Relaxed structures: AgCuAl2Te4

In AgCuAl2Te4, one Te atom in 16 was replaced by P, S or Bi. All runs used one cell of 32 atoms, in which the atoms and the lattice relaxed.

AgCuAl2Te4 (I-4), relaxed in r2SCAN:
{"group": "I-4", "cell": {"a": 6.191, "c": 12.111}, "sites": [["Ag", "2a", 0, 0, 0], ["Al", "2b", 0, 0, 0.5], ["Al", "2d", 0, 0.5, 0.75], ["Cu", "2c", 0, 0.5, 0.25], ["Te", "8g", 0.2373, 0.7565, 0.3693]]}

AgCuAl2Te4 (I-4), relaxed in r2SCAN+D4:
{"group": "I-4", "cell": {"a": 6.164, "c": 12.061}, "sites": [["Ag", "2a", 0, 0, 0], ["Al", "2b", 0, 0, 0.5], ["Al", "2d", 0, 0.5, 0.75], ["Cu", "2c", 0, 0.5, 0.25], ["Te", "8g", 0.2372, 0.7562, 0.3693]]}

AgCuAl2Te4 (I-4), relaxed in PBE0+SOC:
{"group": "I-4", "cell": {"a": 6.21, "c": 12.102}, "sites": [["Ag", "2a", 0, 0, 0], ["Al", "2b", 0, 0, 0.5], ["Al", "2d", 0, 0.5, 0.75], ["Cu", "2c", 0, 0.5, 0.25], ["Te", "8g", 0.2385, 0.7597, 0.3697]]}

P substituting for Te in AgCuAl2Te4 (I-4), 1 in 16, relaxed in r2SCAN:
32
Lattice="6.1331 6.1179 0.0031 -6.1418 6.1266 -0.0064 6.1468 -0.0074 12.0812" pbc="T T T"
Al -3.046 9.172 0.049
Al 3.062 9.183 0.006
Ag -0.001 6.13 0.056
Te 1.625 1.522 1.634
Te -1.652 4.575 1.621
Te 4.555 4.565 1.622
Te 1.589 7.736 1.625
Al -0.022 3.043 3.037
Cu 3.084 6.159 3.026
Cu -3.27 5.938 3.209
Al 0.118 9.34 3.187
Te -1.494 7.571 4.416
P 1.423 10.828 4.427
Te 1.51 4.663 4.463
Te 4.62 7.589 4.527
Ag 2.874 9.426 5.812
Al 6.264 5.971 5.882
Ag 3.082 3.026 6.046
Al -0.011 6.14 6.024
Te 4.73 4.605 7.584
Te 7.582 7.546 7.581
Te 1.501 7.658 7.554
Te 4.654 10.708 7.573
Al 3.105 6.123 9.002
Cu 6.14 9.147 9.011
Cu 6.173 3.046 9.054
Al 9.215 6.097 9.054
Te 1.584 4.504 10.45
Te 4.592 1.598 10.5
Te 7.719 4.497 10.55
Te 4.586 7.716 10.505
Ag 0.028 6.11 12.07

P substituting for Te in AgCuAl2Te4 (I-4), 1 in 16, relaxed in PBEsol:
32
Lattice="6.0585 6.0542 -0.0021 -6.0677 6.0633 -0.0084 6.0692 -0.0146 12.0548" pbc="T T T"
Ag -0.009 6.068 0.049
Al -3.014 9.081 0.044
Al 3.02 9.084 0.001
Te 1.605 1.478 1.625
Te 4.506 4.541 1.619
Te -1.635 4.559 1.613
Te 1.565 7.623 1.618
Al -0.027 3.01 3.028
Cu 3.047 6.091 3.019
Cu -3.21 5.895 3.181
Al 0.127 9.245 3.183
Te -1.509 7.49 4.396
P 1.461 10.71 4.416
Te 1.521 4.61 4.453
Te 4.532 7.511 4.521
Ag 2.837 9.298 5.816
Al 6.197 5.901 5.855
Ag 3.045 2.99 6.028
Al -0.02 6.07 6.008
Te 1.477 7.599 7.536
Te 4.584 10.561 7.545
Te 4.674 4.529 7.558
Te 7.484 7.495 7.554
Cu 6.094 3.014 9.034
Al 3.06 6.05 8.98
Al 9.098 6.033 9.028
Cu 6.055 9.049 8.984
Te 1.528 4.449 10.428
Te 4.565 1.574 10.479
Te 7.592 4.452 10.524
Te 4.552 7.63 10.479
Ag 0.022 6.036 12.044

P substituting for Te in AgCuAl2Te4 (I-4), 1 in 16, relaxed in r2SCAN+D4:
32
Lattice="6.1052 6.0897 0.0036 -6.1148 6.0993 -0.0061 6.1195 -0.0069 12.0345" pbc="T T T"
Al 3.047 9.141 0.006
Ag -0.002 6.102 0.056
Al -3.033 9.13 0.051
Te 1.619 1.511 1.63
Te 4.535 4.546 1.617
Te -1.646 4.556 1.615
Te 1.581 7.699 1.62
Al -0.023 3.029 3.026
Cu 3.07 6.131 3.016
Cu -3.248 5.914 3.196
Al 0.117 9.298 3.175
Te 1.506 4.642 4.446
Te -1.491 7.535 4.397
P 1.417 10.781 4.408
Te 4.594 7.556 4.515
Ag 2.861 9.386 5.791
Al 6.235 5.944 5.859
Ag 3.068 3.012 6.022
Al -0.011 6.112 6.001
Te 1.495 7.627 7.523
Te 4.632 10.657 7.545
Te 4.71 4.582 7.555
Te 7.546 7.512 7.552
Cu 6.146 3.032 9.019
Al 3.091 6.097 8.966
Al 9.173 6.068 9.02
Cu 6.112 9.105 8.977
Te 1.574 4.484 10.408
Te 4.574 1.59 10.459
Te 7.682 4.476 10.51
Te 4.567 7.681 10.466
Ag 0.029 6.082 12.023

S substituting for Te in AgCuAl2Te4 (I-4), 1 in 16, relaxed in r2SCAN:
32
Lattice="6.1536 6.1397 -0.0096 -6.1646 6.1507 -0.0247 6.174 -0.0393 11.9913" pbc="T T T"
Al -3.041 9.193 0.026
Ag -0.017 6.166 0.083
Te 1.628 1.537 1.613
Te -1.684 4.593 1.625
Te 4.586 4.593 1.596
Te 1.609 7.798 1.614
Al -0.014 3.066 2.99
Cu 3.082 6.17 2.989
Cu -3.297 5.977 3.148
Al 0.062 9.343 3.101
Te 1.51 4.681 4.414
Te -1.49 7.593 4.378
Te 4.672 7.592 4.447
S 1.325 10.834 4.376
Al 6.249 6.003 5.844
Ag 2.926 9.369 5.782
Ag 3.08 3.045 5.983
Al -0.005 6.149 5.975
Te 4.773 4.588 7.508
Te 7.64 7.524 7.484
Te 1.508 7.656 7.496
Te 4.665 10.735 7.478
Al 3.14 6.125 8.912
Cu 6.163 9.147 8.885
Cu 6.217 3.044 9.009
Al 9.253 6.083 8.995
Te 1.611 4.484 10.319
Te 4.609 1.579 10.421
Te 4.625 7.715 10.402
Te 7.762 4.496 10.503
Ag 0.056 6.095 11.929
Al 3.09 3.057 11.972

S substituting for Te in AgCuAl2Te4 (I-4), 1 in 16, relaxed in PBEsol:
32
Lattice="6.0854 6.0787 -0.0102 -6.0953 6.0886 -0.0224 6.1023 -0.0368 11.9464" pbc="T T T"
Al -3.004 9.1 0.032
Ag -0.025 6.106 0.084
Te 1.609 1.492 1.609
Te -1.673 4.58 1.618
Te 4.543 4.575 1.59
Te 1.592 7.686 1.603
Al -0.017 3.04 2.977
Cu 3.051 6.107 2.981
Cu -3.265 5.915 3.15
Al 0.068 9.242 3.091
Te 1.523 4.631 4.403
Te -1.507 7.504 4.352
Te 4.587 7.527 4.438
S 1.353 10.724 4.366
Al 6.186 5.952 5.824
Ag 2.878 9.278 5.757
Ag 3.059 3.011 5.956
Al -0.011 6.083 5.955
Te 4.598 10.597 7.445
Te 4.723 4.518 7.478
Te 7.559 7.488 7.457
Te 1.488 7.611 7.463
Cu 6.085 9.058 8.848
Al 3.101 6.066 8.875
Cu 6.151 3.019 8.978
Al 9.147 6.026 8.967
Te 1.559 4.441 10.276
Te 4.591 1.564 10.384
Te 4.597 7.638 10.365
Te 7.643 4.458 10.474
Al 3.052 3.027 11.923
Ag 0.058 6.033 11.889

S substituting for Te in AgCuAl2Te4 (I-4), 1 in 16, relaxed in r2SCAN+D4:
32
Lattice="6.1259 6.1123 -0.0093 -6.1377 6.1241 -0.0248 6.147 -0.0394 11.942" pbc="T T T"
Al -3.028 9.152 0.027
Ag -0.018 6.138 0.085
Te 1.622 1.526 1.608
Te -1.68 4.576 1.62
Te 4.565 4.575 1.59
Te 1.601 7.761 1.607
Al -0.015 3.053 2.977
Cu 3.069 6.144 2.977
Cu -3.28 5.953 3.143
Al 0.059 9.3 3.087
Te 1.505 4.661 4.395
Te -1.488 7.557 4.359
Te 4.647 7.561 4.434
S 1.319 10.788 4.356
Al 6.22 5.977 5.82
Ag 2.906 9.335 5.751
Ag 3.066 3.033 5.958
Al -0.006 6.121 5.952
Te 4.642 10.683 7.446
Te 4.754 4.564 7.478
Te 7.608 7.492 7.454
Te 1.504 7.626 7.462
Cu 6.135 9.104 8.846
Al 3.126 6.098 8.873
Cu 6.193 3.029 8.973
Al 9.212 6.054 8.961
Te 1.602 4.463 10.273
Te 4.593 1.571 10.379
Te 4.607 7.68 10.36
Te 7.725 4.476 10.463
Al 3.076 3.044 11.921
Ag 0.059 6.067 11.879

S substituting for Te in AgCuAl2Te4 (I-4), 1 in 16, relaxed in HSE06:
32
Lattice="6.1824 6.1643 -0.0131 -6.1886 6.1704 -0.0245 6.1968 -0.0402 11.9789" pbc="T T T"
Al -3.049 9.23 0.022
Ag -0.01 6.193 0.077
Te 1.63 1.566 1.598
Te -1.674 4.593 1.614
Te 4.614 4.595 1.587
Te 1.61 7.85 1.604
Al -0.011 3.077 2.986
Cu 3.09 6.192 2.98
Cu -3.307 6.001 3.133
Al 0.063 9.378 3.097
Te 1.499 4.688 4.414
Te -1.47 7.631 4.375
Te 4.717 7.622 4.436
S 1.316 10.855 4.386
Al 6.269 6.021 5.835
Ag 2.952 9.375 5.797
Ag 3.09 3.047 5.976
Al -0.003 6.169 5.966
Te 4.777 4.623 7.493
Te 7.677 7.531 7.465
Te 1.516 7.658 7.489
Te 4.683 10.797 7.462
Al 3.15 6.146 8.906
Cu 6.192 9.182 8.873
Cu 6.236 3.059 9.002
Al 9.29 6.108 8.98
Te 1.636 4.508 10.319
Te 4.603 1.578 10.414
Te 4.626 7.737 10.393
Te 7.816 4.523 10.491
Ag 0.05 6.117 11.917
Al 3.102 3.068 11.963

S substituting for Te in AgCuAl2Te4 (I-4), 1 in 16, relaxed in PBE0+SOC:
32
Lattice="6.1782 6.1604 -0.013 -6.1845 6.1667 -0.0245 6.1928 -0.0402 11.9825" pbc="T T T"
Al -3.047 9.224 0.022
Ag -0.011 6.189 0.078
Te 1.629 1.564 1.599
Te -1.674 4.591 1.615
Te 4.611 4.592 1.588
Te 1.61 7.845 1.604
Al -0.011 3.075 2.987
Cu 3.089 6.188 2.981
Cu -3.307 5.996 3.135
Al 0.064 9.372 3.098
Te 1.499 4.685 4.415
Te -1.47 7.625 4.376
Te 4.712 7.617 4.438
S 1.316 10.848 4.387
Al 6.265 6.017 5.837
Ag 2.949 9.371 5.797
Ag 3.088 3.046 5.978
Al -0.004 6.166 5.968
Te 4.775 4.619 7.495
Te 7.672 7.527 7.467
Te 1.515 7.655 7.491
Te 4.679 10.789 7.464
Al 3.149 6.142 8.908
Cu 6.188 9.177 8.875
Cu 6.233 3.057 9.005
Al 9.284 6.104 8.983
Te 1.635 4.505 10.321
Te 4.601 1.577 10.417
Te 4.624 7.733 10.396
Te 7.81 4.52 10.495
Ag 0.05 6.113 11.92
Al 3.1 3.066 11.966

Bi substituting for Te in AgCuAl2Te4 (I-4), 1 in 16, relaxed in r2SCAN:
32
Lattice="6.1948 6.1907 0.0174 -6.1574 6.1535 0.0345 6.1593 0.0693 12.2297" pbc="T T T"
Al 3.1 9.249 0.034
Ag 6.151 6.19 0.053
Te 1.613 1.572 1.605
Te -1.576 4.564 1.575
Te 4.527 4.585 1.605
Te 1.622 7.736 1.599
Cu -2.95 6.219 3.008
Al 0.013 3.085 3.092
Cu 3.093 6.184 3.063
Al 0.069 9.303 3.104
Te 1.505 4.724 4.54
Te 4.692 7.625 4.525
Te -1.487 7.677 4.549
Bi 1.674 10.938 4.551
Al 0.006 6.204 6.13
Ag 3.083 3.097 6.15
Al 6.227 6.174 6.195
Ag 3.211 9.231 6.195
Te 1.451 7.738 7.73
Te 4.657 4.731 7.751
Te 7.611 7.776 7.784
Te 4.732 10.92 7.775
Cu 6.131 3.14 9.168
Al 3.059 6.235 9.217
Al 9.246 6.262 9.196
Cu 6.173 9.348 9.261
Te 4.567 1.678 10.638
Te 7.742 4.598 10.604
Te 1.556 4.627 10.691
Te 4.574 7.854 10.666
Al 9.233 3.161 12.231
Ag 6.196 6.229 12.206

Bi substituting for Te in AgCuAl2Te4 (I-4), 1 in 16, relaxed in PBEsol:
32
Lattice="6.1259 6.1315 0.0161 -6.0842 6.09 0.0308 6.0908 0.0662 12.1958" pbc="T T T"
Al 3.066 9.155 0.036
Ag 6.077 6.132 0.055
Te 1.593 1.53 1.593
Te -1.548 4.544 1.564
Te 4.48 4.565 1.603
Te 1.601 7.623 1.59
Cu -2.9 6.167 2.981
Al 0.015 3.051 3.085
Cu 3.061 6.124 3.056
Al 0.082 9.211 3.099
Te 1.522 4.677 4.525
Te 4.612 7.548 4.517
Te -1.496 7.607 4.534
Bi 1.701 10.833 4.531
Ag 3.042 3.066 6.131
Al 0.007 6.14 6.107
Al 6.165 6.106 6.176
Ag 3.173 9.131 6.187
Te 4.601 4.651 7.723
Te 1.438 7.681 7.707
Te 4.682 10.779 7.746
Te 7.524 7.732 7.756
Cu 6.061 3.106 9.138
Al 3.025 6.168 9.194
Al 9.143 6.203 9.164
Cu 6.106 9.258 9.237
Te 4.547 1.657 10.609
Te 7.627 4.553 10.565
Te 4.556 7.773 10.636
Te 1.51 4.579 10.67
Al 9.126 3.135 12.194
Ag 6.128 6.16 12.164

Bi substituting for Te in AgCuAl2Te4 (I-4), 1 in 16, relaxed in r2SCAN+D4:
32
Lattice="6.1667 6.1638 0.0175 -6.1283 6.1256 0.0352 6.1301 0.0706 12.1821" pbc="T T T"
Al 3.086 9.208 0.035
Ag 6.121 6.164 0.053
Te 1.605 1.562 1.598
Te -1.566 4.544 1.568
Te 4.506 4.566 1.6
Te 1.615 7.699 1.594
Cu -2.932 6.193 2.994
Al 0.014 3.07 3.081
Cu 3.078 6.156 3.052
Al 0.072 9.263 3.095
Te 1.501 4.703 4.523
Te -1.481 7.645 4.531
Te 4.67 7.588 4.507
Bi 1.672 10.892 4.535
Ag 3.068 3.081 6.127
Al 0.006 6.177 6.107
Al 6.199 6.146 6.171
Ag 3.199 9.188 6.173
Te 4.633 4.709 7.72
Te 1.443 7.708 7.7
Te 4.71 10.872 7.745
Te 7.573 7.747 7.754
Cu 6.101 3.128 9.132
Al 3.044 6.209 9.182
Al 9.202 6.237 9.159
Cu 6.143 9.31 9.228
Te 4.547 1.673 10.596
Te 7.704 4.578 10.561
Te 4.555 7.821 10.625
Te 1.545 4.609 10.651
Al 9.189 3.149 12.184
Ag 6.168 6.202 12.158

Bi substituting for Te in AgCuAl2Te4 (I-4), 1 in 16, relaxed in HSE06:
32
Lattice="6.2275 6.2188 0.0189 -6.1801 6.1717 0.0385 6.1844 0.0799 12.2047" pbc="T T T"
Ag 6.188 6.215 0.055
Te 1.614 1.596 1.6
Te -1.574 4.555 1.565
Te 4.561 4.585 1.597
Te 1.626 7.787 1.591
Cu -2.934 6.25 2.998
Al 0.016 3.098 3.084
Cu 3.106 6.205 3.055
Al 0.075 9.333 3.104
Te 1.491 4.736 4.538
Te -1.468 7.718 4.55
Te 4.742 7.667 4.519
Bi 1.669 10.99 4.538
Ag 3.096 3.115 6.14
Al 0.008 6.23 6.119
Al 6.256 6.204 6.193
Ag 3.245 9.261 6.202
Te 4.671 4.775 7.734
Te 1.465 7.754 7.709
Te 7.655 7.796 7.768
Te 4.747 10.995 7.756
Cu 6.159 3.161 9.155
Al 3.075 6.267 9.201
Al 9.287 6.298 9.184
Cu 6.202 9.393 9.244
Te 4.565 1.683 10.624
Te 7.798 4.633 10.594
Te 1.584 4.659 10.671
Te 4.577 7.884 10.651
Al 9.277 3.182 12.212
Ag 6.223 6.263 12.186
Al 9.302 9.365 12.241
